Trigonal PtNiSi4 from first principles

PtNiSi4 was modelled from RuNiSi4 (R-3m; itself made from CoSi2 by substitution) by replacing Ru by Pt.

How was it computed?
Structure relaxed by PBEsol in the program VASP. Relaxed separately: the machine-learned potential PET-OMat-S.

Computing times, on virtual CPUs of a shared server
Method | k-points | One run
PBEsol (VASP) | 12×12×12 | 4.9 min on 1 CPU
r2SCAN (VASP) | 12×12×12 | 7.1 min on 4 CPUs
PET-OMat-S | n/a | under 1 s on 1 CPU
One run is the wall time to compute the 6-atom cell from scratch, at fixed geometry with those k-points, plus any analysis of its bands, orbitals and charges, which differs between methods.

The density of states is a broadened average over interpolated bands, and can be 20% or more from the value at the Fermi level itself. The properties listed below are for a state with no moment on Ni.

Where are the atoms?
data_PtNiSi4
_symmetry_space_group_name_H-M 'R-3m'
_symmetry_Int_Tables_number 166
_cell_length_a 3.959
_cell_length_b 3.959
_cell_length_c 19.333
_cell_angle_alpha 90
_cell_angle_beta 90
_cell_angle_gamma 120
loop_
_atom_site_label
_atom_site_fract_x
_atom_site_fract_y
_atom_site_fract_z
Si1 0 0 0.1197
Si2 0 0 0.3699
Ni1 0 0 0
Pt1 0 0 0.5

What does the calculation predict?
Method | Formation energy (eV/atom) | Volume per atom (Å³) | Bulk modulus (GPa) | Density of states at E_F (states/eV per atom)
PBEsol | −0.449 | 14.58 | n/a | 0.33
PET-OMat-S | −0.365 | 14.95 | 136 | n/a

It has no band gap in PBEsol, and the states at the Fermi level are mainly Ni d and Si s.

What is known of its stability?
At 0 K, PET-OMat-S finds no imaginary vibration in a supercell of 24 atoms.